Relaxed structures from a DFT study of a vacancy on C's site in C (Fd-3m)

They can include metastable forms, forms that only their symmetry keeps from distorting, and reference structures, such as a clean host or a free molecule. Many lattices were held, and may come from another functional.

A supercell with the defect (63 C atoms, charge +2), relaxed in r2SCAN:
63
Lattice="0 0 7.1222 0 -7.1222 0 7.1222 0 0" pbc="T T T"
C 4.005 -6.678 0.445
C 5.8 -4.911 0.437
C 0.444 -3.117 0.445
C 4.005 -3.117 0.445
C 2.211 -1.322 0.437
C 2.211 -4.911 0.452
C 5.8 -1.322 0.452
C 3.116 -5.792 1.33
C 1.33 -4.006 1.33
C 4.887 -3.999 1.348
C 3.123 -2.235 1.348
C 6.681 -2.227 1.33
C 4.895 -0.441 1.33
C 6.588 -5.699 1.423
C 1.423 -0.534 1.423
C 2.211 -6.67 2.211
C 5.8 -6.685 2.211
C 0.452 -4.911 2.211
C 4.003 -4.898 2.225
C 2.224 -3.119 2.225
C 5.786 -3.114 2.225
C 0.437 -1.322 2.211
C 4.008 -1.336 2.225
C 1.33 -5.792 3.116
C 4.887 -5.775 3.124
C 3.115 -4.007 3.116
C 6.663 -3.999 3.124
C 1.347 -2.235 3.124
C 4.895 -2.227 3.116
C 3.123 -0.459 3.124
C 6.681 -0.441 3.116
C 0.444 -6.678 4.006
C 4.005 -6.678 4.006
C 2.224 -4.898 4.003
C 5.786 -4.898 4.008
C 0.444 -3.117 4.006
C 4.005 -3.117 4.006
C 2.224 -1.336 4.008
C 5.786 -1.336 4.003
C 3.123 -5.775 4.888
C 6.681 -5.792 4.895
C 1.347 -3.999 4.888
C 4.895 -4.007 4.896
C 3.115 -2.227 4.896
C 6.663 -2.235 4.888
C 4.887 -0.459 4.888
C 1.33 -0.441 4.895
C 2.211 -6.685 5.8
C 5.8 -6.67 5.8
C 0.437 -4.911 5.8
C 4.008 -4.898 5.787
C 2.224 -3.114 5.787
C 5.786 -3.119 5.787
C 0.452 -1.322 5.8
C 4.003 -1.336 5.787
C 1.423 -5.699 6.588
C 6.588 -0.534 6.588
C 4.895 -5.792 6.681
C 3.123 -3.999 6.664
C 6.681 -4.006 6.681
C 1.33 -2.227 6.681
C 4.887 -2.235 6.664
C 3.116 -0.441 6.681

A supercell with the defect (215 C atoms, charge +2), relaxed in r2SCAN:
215
Lattice="0 0 10.6834 0 -10.6834 0 10.6834 0 0" pbc="T T T"
C 4.006 -10.238 0.445
C 7.567 -10.238 0.445
C 5.787 -8.457 0.445
C 9.363 -8.473 0.438
C 0.445 -6.676 0.445
C 4.007 -6.677 0.448
C 7.567 -6.677 0.443
C 2.226 -4.896 0.445
C 5.787 -4.897 0.446
C 9.348 -4.896 0.445
C 0.445 -3.116 0.445
C 4.007 -3.116 0.443
C 7.567 -3.116 0.448
C 2.21 -1.32 0.441
C 5.787 -1.336 0.445
C 2.211 -8.472 0.45
C 9.362 -1.32 0.45
C 3.117 -9.353 1.331
C 6.675 -9.348 1.336
C 1.331 -7.565 1.33
C 4.896 -7.568 1.335
C 8.447 -7.557 1.349
C 3.115 -5.787 1.335
C 6.676 -5.786 1.337
C 10.238 -5.785 1.336
C 1.336 -4.008 1.336
C 4.897 -4.007 1.337
C 8.458 -4.006 1.335
C 3.127 -2.237 1.348
C 6.678 -2.225 1.335
C 10.243 -2.227 1.331
C 4.898 -0.445 1.336
C 8.456 -0.441 1.33
C 10.152 -9.261 1.422
C 1.421 -0.531 1.423
C 2.211 -10.233 2.211
C 5.787 -10.238 2.226
C 9.363 -10.245 2.21
C 0.452 -8.473 2.21
C 4.004 -8.459 2.225
C 7.566 -8.457 2.226
C 2.225 -6.679 2.225
C 5.786 -6.677 2.226
C 9.347 -6.675 2.226
C 0.445 -4.896 2.226
C 4.007 -4.898 2.226
C 7.567 -4.896 2.226
C 2.227 -3.118 2.227
C 5.788 -3.117 2.226
C 9.349 -3.114 2.225
C 0.44 -1.32 2.211
C 4.008 -1.337 2.227
C 7.57 -1.335 2.225
C 1.331 -9.353 3.118
C 4.896 -9.348 3.115
C 8.447 -9.334 3.127
C 3.114 -7.569 3.114
C 6.673 -7.564 3.119
C 10.225 -7.557 3.127
C 1.335 -5.788 3.115
C 4.896 -5.787 3.117
C 8.455 -5.783 3.119
C 3.119 -4.011 3.119
C 6.678 -4.006 3.117
C 10.239 -4.006 3.115
C 1.35 -2.237 3.128
C 4.901 -2.229 3.119
C 8.459 -2.224 3.114
C 3.127 -0.459 3.128
C 6.678 -0.445 3.115
C 10.243 -0.441 3.118
C 0.445 -10.238 4.007
C 4.007 -10.235 4.007
C 7.567 -10.241 4.006
C 2.225 -8.459 4.004
C 5.786 -8.457 4.006
C 9.347 -8.457 4.008
C 0.448 -6.677 4.006
C 4.006 -6.678 4.006
C 7.567 -6.677 4.007
C 2.226 -4.898 4.007
C 5.787 -4.897 4.006
C 9.348 -4.896 4.006
C 0.442 -3.116 4.007
C 4.007 -3.117 4.007
C 7.568 -3.116 4.006
C 2.227 -1.337 4.009
C 5.788 -1.336 4.007
C 9.349 -1.335 4.004
C 3.115 -9.348 4.896
C 6.676 -9.346 4.897
C 10.238 -9.348 4.899
C 1.335 -7.568 4.896
C 4.896 -7.567 4.896
C 8.455 -7.564 4.901
C 3.117 -5.787 4.896
C 6.676 -5.786 4.897
C 10.236 -5.786 4.897
C 1.339 -4.007 4.898
C 4.898 -4.008 4.897
C 8.457 -4.006 4.896
C 3.119 -2.229 4.901
C 6.678 -2.227 4.896
C 10.239 -2.225 4.896
C 1.336 -0.445 4.899
C 4.898 -0.448 4.898
C 8.458 -0.445 4.896
C 2.226 -10.238 5.787
C 5.787 -10.237 5.787
C 9.348 -10.238 5.787
C 0.445 -8.457 5.787
C 4.007 -8.457 5.786
C 7.567 -8.457 5.788
C 2.226 -6.677 5.785
C 5.787 -6.677 5.787
C 9.348 -6.677 5.788
C 0.444 -4.897 5.787
C 4.006 -4.896 5.787
C 7.567 -4.897 5.787
C 2.226 -3.116 5.788
C 5.787 -3.116 5.787
C 9.348 -3.117 5.786
C 0.445 -1.336 5.787
C 4.007 -1.336 5.788
C 7.567 -1.336 5.785
C 1.336 -9.347 6.675
C 4.897 -9.346 6.676
C 8.458 -9.348 6.678
C 3.119 -7.564 6.673
C 6.678 -7.567 6.677
C 10.239 -7.568 6.678
C 1.339 -5.785 6.676
C 4.898 -5.786 6.676
C 8.457 -5.787 6.677
C 3.117 -4.006 6.678
C 6.676 -4.008 6.676
C 10.236 -4.007 6.676
C 1.335 -2.225 6.678
C 4.896 -2.227 6.678
C 8.455 -2.229 6.673
C 3.115 -0.444 6.678
C 6.676 -0.448 6.676
C 10.238 -0.445 6.675
C 0.445 -10.238 7.567
C 4.007 -10.24 7.567
C 7.567 -10.235 7.567
C 2.227 -8.457 7.565
C 5.788 -8.457 7.567
C 9.349 -8.459 7.57
C 0.442 -6.677 7.567
C 4.007 -6.676 7.567
C 7.568 -6.678 7.568
C 2.226 -4.895 7.567
C 5.787 -4.896 7.567
C 9.348 -4.898 7.567
C 0.447 -3.116 7.567
C 4.006 -3.115 7.568
C 7.567 -3.117 7.567
C 2.225 -1.334 7.57
C 5.785 -1.336 7.567
C 9.347 -1.337 7.565
C 3.127 -9.335 8.447
C 1.35 -7.556 8.446
C 10.225 -2.237 8.447
C 8.446 -0.459 8.446
C 10.243 -9.353 8.456
C 6.678 -9.348 8.459
C 4.901 -7.564 8.454
C 8.459 -7.569 8.459
C 3.119 -5.782 8.454
C 6.678 -5.787 8.457
C 10.239 -5.787 8.459
C 1.335 -4.005 8.459
C 4.896 -4.006 8.457
C 8.455 -4.011 8.454
C 3.114 -2.224 8.46
C 6.672 -2.229 8.454
C 1.33 -0.44 8.457
C 4.895 -0.444 8.459
C 5.787 -10.238 9.347
C 4.008 -8.457 9.347
C 7.57 -8.459 9.349
C 2.227 -6.674 9.347
C 5.788 -6.677 9.348
C 9.349 -6.679 9.349
C 0.445 -4.896 9.347
C 4.007 -4.895 9.348
C 7.567 -4.898 9.348
C 2.225 -3.113 9.349
C 5.785 -3.116 9.348
C 9.347 -3.118 9.347
C 4.003 -1.334 9.349
C 7.565 -1.337 9.347
C 2.21 -10.242 9.363
C 9.362 -10.233 9.363
C 0.44 -8.472 9.363
C 0.449 -1.32 9.363
C 8.456 -9.353 10.243
C 1.421 -9.26 10.153
C 4.898 -9.347 10.238
C 3.127 -7.556 10.224
C 6.678 -7.568 10.239
C 10.243 -7.565 10.243
C 1.336 -5.785 10.238
C 4.898 -5.785 10.235
C 8.458 -5.788 10.239
C 3.115 -4.005 10.239
C 6.676 -4.007 10.235
C 10.238 -4.008 10.238
C 1.33 -2.227 10.244
C 4.895 -2.225 10.239
C 8.446 -2.237 10.224
C 10.15 -0.531 10.153
C 3.117 -0.44 10.244
C 6.675 -0.445 10.238

A supercell with the defect (63 C atoms, charge +2), relaxed in HSE06 with r2SCAN's correction to the forces for the k-mesh:
63
Lattice="0 0 7.0868 0 -7.0868 0 7.0868 0 0" pbc="T T T"
C 3.987 -6.645 0.442
C 5.771 -4.885 0.433
C 0.444 -3.101 0.442
C 3.987 -3.101 0.442
C 2.203 -1.317 0.433
C 2.203 -4.886 0.452
C 5.772 -1.317 0.452
C 3.101 -5.761 1.326
C 1.324 -3.984 1.326
C 4.864 -3.978 1.341
C 3.107 -2.221 1.341
C 6.647 -2.215 1.326
C 4.87 -0.438 1.326
C 6.557 -5.671 1.416
C 1.415 -0.529 1.417
C 5.771 -6.653 2.202
C 2.203 -6.635 2.201
C 0.452 -4.885 2.202
C 3.985 -4.873 2.214
C 2.215 -3.104 2.213
C 5.759 -3.099 2.214
C 0.434 -1.317 2.201
C 3.99 -1.329 2.213
C 1.324 -5.761 3.103
C 4.864 -5.746 3.108
C 3.1 -3.985 3.102
C 6.632 -3.978 3.108
C 1.34 -2.221 3.109
C 4.871 -2.214 3.102
C 3.107 -0.454 3.109
C 6.647 -0.438 3.103
C 0.444 -6.645 3.985
C 3.987 -6.644 3.985
C 2.215 -4.873 3.983
C 5.759 -4.873 3.988
C 0.443 -3.101 3.985
C 3.987 -3.102 3.985
C 2.215 -1.329 3.988
C 5.759 -1.329 3.983
C 6.647 -5.761 4.872
C 3.107 -5.746 4.866
C 1.34 -3.978 4.866
C 4.871 -3.985 4.873
C 3.1 -2.214 4.873
C 6.631 -2.221 4.866
C 4.864 -0.454 4.866
C 1.324 -0.438 4.872
C 2.203 -6.654 5.769
C 5.772 -6.635 5.77
C 0.434 -4.886 5.77
C 3.99 -4.873 5.757
C 2.215 -3.099 5.757
C 5.759 -3.104 5.757
C 0.453 -1.317 5.769
C 3.985 -1.329 5.757
C 4.87 -5.761 6.649
C 1.415 -5.67 6.557
C 3.107 -3.978 6.633
C 6.647 -3.984 6.649
C 1.324 -2.215 6.649
C 4.864 -2.221 6.633
C 6.556 -0.529 6.558
C 3.101 -0.438 6.649

A supercell with the defect (63 C atoms, charge +2), relaxed in PBEsol with r2SCAN's correction to the forces for the k-mesh:
63
Lattice="0 0 7.1099 0 -7.1099 0 7.1099 0 0" pbc="T T T"
C 4 -6.666 0.444
C 5.793 -4.904 0.435
C 0.445 -3.111 0.444
C 4 -3.111 0.444
C 2.208 -1.319 0.435
C 2.209 -4.902 0.453
C 5.791 -1.32 0.453
C 3.111 -5.78 1.33
C 1.328 -3.997 1.33
C 4.88 -3.991 1.346
C 3.117 -2.229 1.347
C 6.669 -2.222 1.33
C 4.886 -0.439 1.33
C 6.584 -5.695 1.415
C 1.419 -0.531 1.423
C 2.209 -6.657 2.208
C 5.793 -6.675 2.206
C 0.453 -4.904 2.206
C 3.999 -4.89 2.22
C 2.222 -3.113 2.221
C 5.779 -3.11 2.22
C 0.436 -1.32 2.208
C 4.002 -1.333 2.22
C 1.328 -5.78 3.113
C 4.88 -5.764 3.118
C 3.11 -3.998 3.112
C 6.653 -3.991 3.118
C 1.344 -2.229 3.12
C 4.887 -2.221 3.112
C 3.117 -0.456 3.12
C 6.669 -0.439 3.113
C 0.445 -6.666 3.999
C 4 -6.666 3.999
C 2.222 -4.889 3.997
C 5.779 -4.89 4
C 0.445 -3.111 3.999
C 4 -3.111 3.998
C 2.222 -1.333 4.001
C 5.778 -1.333 3.997
C 3.117 -5.763 4.881
C 6.669 -5.78 4.888
C 1.344 -3.99 4.881
C 4.887 -3.998 4.889
C 3.11 -2.221 4.889
C 6.652 -2.229 4.881
C 4.879 -0.456 4.881
C 1.328 -0.439 4.888
C 2.208 -6.675 5.791
C 5.791 -6.657 5.79
C 0.436 -4.902 5.79
C 4.002 -4.889 5.777
C 2.222 -3.109 5.777
C 5.778 -3.113 5.777
C 0.454 -1.319 5.791
C 3.998 -1.333 5.777
C 1.419 -5.687 6.579
C 6.576 -0.531 6.579
C 4.886 -5.78 6.671
C 3.117 -3.99 6.654
C 6.669 -3.997 6.671
C 1.328 -2.222 6.671
C 4.879 -2.229 6.654
C 3.111 -0.439 6.671
